Relaxed structures: PtPd

One point defect at a time was put into strained PtPd: Pd vacancy; Pt vacancy; Pd-on-Pt antisite. The perfect cell has 32 atoms. Its lattice was held, and the atoms relaxed.

PtPd (P4/mmm), under -0.5% of biaxial strain in the (001) plane, relaxed in PBEsol (Quantum ESPRESSO):
{"group": "P4/mmm", "cell": {"a": 2.738, "c": 3.92}, "sites": [["Pd", "1d", 0.5, 0.5, 0.5], ["Pt", "1a", 0, 0, 0]]}

A neutral Pd vacancy in PtPd (P4/mmm), under -0.5% of biaxial strain in the (001) plane, 32-atom cell, relaxed in PBEsol (Quantum ESPRESSO):
{"group": "I4/mmm", "cell": {"a": 10.951, "c": 7.84}, "sites": [["Pd", "2b", 0, 0, 0.5], ["Pd", "4c", 0, 0.5, 0], ["Pd", "8h", 0.2491, 0.2491, 0], ["Pd", "8i", 0, 0.2425, 0], ["Pd", "8j", 0, 0.2489, 0.5], ["Pt", "16k", 0.1259, 0.3741, 0.25], ["Pt", "16m", 0.1225, 0.1225, 0.2473]]}

A neutral Pt vacancy in PtPd (P4/mmm), under -0.5% of biaxial strain in the (001) plane, 32-atom cell, relaxed in PBEsol (Quantum ESPRESSO):
{"group": "I4/mmm", "cell": {"a": 10.951, "c": 7.84}, "sites": [["Pd", "16k", 0.1258, 0.3742, 0.25], ["Pd", "16m", 0.1227, 0.1227, 0.2434], ["Pt", "2b", 0, 0, 0.5], ["Pt", "4c", 0, 0.5, 0], ["Pt", "8h", 0.2495, 0.2495, 0], ["Pt", "8i", 0, 0.2491, 0], ["Pt", "8j", 0, 0.2475, 0.5]]}

A neutral Pd-on-Pt antisite in PtPd (P4/mmm), under -0.5% of biaxial strain in the (001) plane, 32-atom cell, relaxed in PBEsol (Quantum ESPRESSO):
{"group": "I4/mmm", "cell": {"a": 10.951, "c": 7.84}, "sites": [["Pd", "2a", 0, 0, 0], ["Pd", "16k", 0.1251, 0.3749, 0.25], ["Pd", "16m", 0.125, 0.125, 0.2502], ["Pt", "2b", 0, 0, 0.5], ["Pt", "4c", 0, 0.5, 0], ["Pt", "8h", 0.2492, 0.2492, 0], ["Pt", "8i", 0, 0.2504, 0], ["Pt", "8j", 0, 0.25, 0.5]]}
